Computed properties of Sn2FeNbO6 (Pmm2)

Sn2FeNbO6 was modelled from Ba2FeNbO6 (Pmm2; itself made from BaTiO3 by substitution) by replacing Ba by Sn.

The geometry is from PBE (VASP, 520 eV cutoff) under symmetry constraints. Single-point runs followed with r2SCAN (VASP). Values from the machine-learned potential PET-OMat-S follow a separate relaxation.

Computing times, on virtual CPUs of a shared server
Method | k-points | One run
PBE (VASP) | 9×4×9 | 4.5 min on 8 CPUs
r2SCAN (VASP) | 9×4×9 | 9.9 min on 8 CPUs
PET-OMat-S | n/a | under 1 s on 1 CPU
One run is the wall time to compute the 10-atom cell from scratch, at fixed geometry with those k-points, plus any analysis of its bands, orbitals and charges, which differs between methods.

The cell's proportions changed by 30% as it relaxed. A machine-learned potential finds that this structure, once disturbed, distorts and gains at least 12 meV per atom. The spins were started parallel, and another order may lie lower.

Orthorhombic, Pmm2 (No. 25), with a = 3.822 Å, b = 7.816 Å, c = 4.834 Å
O 1c (1/2, 0, 0.990), 2g (0, 0.246, 0.996), 1a (0, 0, 0.509), 1d (1/2, 1/2, 0.002), 1b (0, 1/2, 0.475)
Fe 1b (0, 1/2, 0.851)
Nb 1a (0, 0, 0.875)
Sn 2h (1/2, 0.282, 0.293)

Nb has 5 O at 1.77 to 2.01 Å; Fe has 5 O at 1.82 to 2.11 Å; Sn has 6 O at 2.21 to 2.71 Å.

At 0 K, PET-OMat-S finds it unstable, with imaginary vibration at the zone centre (down to 108i cm⁻¹).

Method | Band gap (eV) | Formation energy (eV/atom) | Spin moment per atom (μB) | Volume per atom (Å³)
PBE | 0.17 | −1.706 | 0.50 | 14.44
PET-OMat-S | n/a | n/a | n/a | 14.39
r2SCAN | 0.55 | n/a | 0.50 | n/a

The PBE gap is so narrow that the bands may be crossed or inverted.